Crystal record: Mo3Co2Cu3 (R32)

This crystal was built from Mo3Ir2Cu3 (R32; itself made from Mo3Ir by substitution) by replacing Ir by Co.

We optimised the atoms and lattice with plane-wave r2SCAN in our DFT code, keeping the symmetry. For comparison we relaxed it with the hybrid HSE06 (our DFT code), PBEsol (our DFT code) and the machine-learned potential MACE-MPA-0.

Computing times, on virtual CPUs of a shared AMD EPYC server
Method | k-points | One run
r2SCAN (our DFT code) | 8×8×8 | 80 s on 1 CPU
r2SCAN (VASP) | 8×8×8 | not given
PBEsol (our DFT code) | 8×8×8 | 71 s on 1 CPU
r2SCAN-L (VASP) | 8×8×8 | not given
r2SCAN+rVV10 (our DFT code) | 8×8×8 | 67 s on 1 CPU
HSE06 (our DFT code) | 7×7×7 | 84 s on 6 CPUs
MACE-MPA-0 | n/a | under 1 s on 1 CPU
PBEsol+DMFT (w2dynamics) | 10×10×10 | not given
One run is the wall time to compute the 8-atom cell from scratch, at fixed geometry with those k-points, plus any analysis of its bands, orbitals and charges, which differs between methods. DMFT's k-points and times are for primitive cells, which can have fewer atoms, and one run covers its bands and all the iterations of its loop.

The properties listed below are for a state with no moment on Co. HSE06 tends to make a metal's bands too wide and its moments too large, so a GGA is often nearer to measurement. The density of states is a broadened average over interpolated bands, and can be 20% or more from the value at the Fermi level itself. A review of the runs doubts the formation energy, density of states and volume per atom from HSE06 (our DFT code), r2SCAN (our DFT code) and r2SCAN+rVV10 (our DFT code), as a missing or small moment may come from starting with too little spin, or none.

The crystal is trigonal, R32 (No. 155, hexagonal axes), with a = 6.921 Å, c = 7.525 Å. Its sites are Cu 9d (0, 0.2974, 0); Mo 9e (0, 0.7084, 1/2); Co 6c (0, 0, 0.237).

Property | Method and value
Formation energy (eV/atom) | r2SCAN gives 0.438, HSE06 gives 0.684, PBEsol gives 0.337, MACE-MPA-0 gives 0.297
Volume per atom (Å³) | r2SCAN gives 13.01, HSE06 gives 12.94, PBEsol gives 12.83, MACE-MPA-0 gives 13.31
Bulk modulus (GPa) | MACE-MPA-0 gives 222
Density of states at E_F (states/eV per atom) | r2SCAN gives 0.96, HSE06 gives 0.66, PBEsol gives 0.98

It has no band gap in r2SCAN, and the states at the Fermi level are mainly Mo d and Co d. It has none in HSE06 either. Dynamical mean-field theory (PBEsol+DMFT in w2dynamics; U = 7.3 eV and J = 0.88 eV on Co d; U = 9.4 eV and J = 0.98 eV on Cu d; U = 3.2 eV and J = 0.53 eV on Mo d) describes the paramagnet at 600 K. Such results depend on U and J. The paramagnet is a Fermi liquid. It has a mass enhancement of 1.3 and no large unscreened d moment.

At 0 K, MACE-MPA-0 finds no imaginary vibration in a supercell of 64 atoms. In r2SCAN it is unstable against its elements.